Relaxed structures: UNi2

In UNi2, one U atom in 12 was replaced by Nb or La. All runs used one cell of 36 atoms, in which the atoms and the lattice relaxed.

Nb substituting for U in UNi2 (P63/mmc), 1 in 12, spin-polarized, relaxed in PBEsol:
{"group": "P31m", "cell": {"a": 8.368, "c": 8.094}, "sites": [["Nb", "1a", 0, 0, 0.4591], ["Ni", "3c", 0, 0.1665, 0.7468], ["Ni", "3c", 0, 0.3267, 0.499], ["Ni", "3c", 0, 0.3325, 0.9991], ["Ni", "3c", 0, 0.4984, 0.2498], ["Ni", "6d", 0.1642, 0.3292, 0.2508], ["Ni", "6d", 0.1661, 0.4976, 0.75], ["U", "1a", 0, 0, 0.0576], ["U", "2b", "1/3", "2/3", 0.0597], ["U", "2b", "1/3", "2/3", 0.444], ["U", "3c", 0, 0.6591, 0.553], ["U", "3c", 0, 0.6688, 0.9427]]}

Nb substituting for U in UNi2 (P63/mmc), 1 in 12, spin-polarized, relaxed in r2SCAN (doubtful):
{"group": "P31m", "cell": {"a": 8.468, "c": 8.188}, "sites": [["Nb", "1a", 0, 0, 0.5394], ["Ni", "3c", 0, 0.1669, 0.253], ["Ni", "3c", 0, 0.329, 0.5008], ["Ni", "3c", 0, 0.3317, 0.0007], ["Ni", "3c", 0, 0.4979, 0.7501], ["Ni", "6d", 0.1638, 0.3294, 0.7493], ["Ni", "6d", 0.1657, 0.4973, 0.2501], ["U", "1a", 0, 0, 0.9391], ["U", "2b", "1/3", "2/3", 0.5568], ["U", "2b", "1/3", "2/3", 0.9362], ["U", "3c", 0, 0.6651, 0.0617], ["U", "3c", 0, 0.6663, 0.4467]]}

La substituting for U in UNi2 (P63/mmc), 1 in 12, spin-polarized, relaxed in PBEsol:
{"group": "P31m", "cell": {"a": 8.412, "c": 8.173}, "sites": [["La", "1a", 0, 0, 0.4411], ["Ni", "3c", 0, 0.5013, 0.2505], ["Ni", "3c", 0, 0.6646, 0.0005], ["Ni", "3c", 0, 0.666, 0.5009], ["Ni", "3c", 0, 0.8306, 0.753], ["Ni", "6d", 0.1665, 0.6692, 0.7508], ["Ni", "6d", 0.1682, 0.8297, 0.2473], ["U", "1a", 0, 0, 0.0463], ["U", "2b", "1/3", "2/3", 0.0544], ["U", "2b", "1/3", "2/3", 0.442], ["U", "3c", 0, 0.3306, 0.9459], ["U", "3c", 0, 0.3482, 0.5596]]}
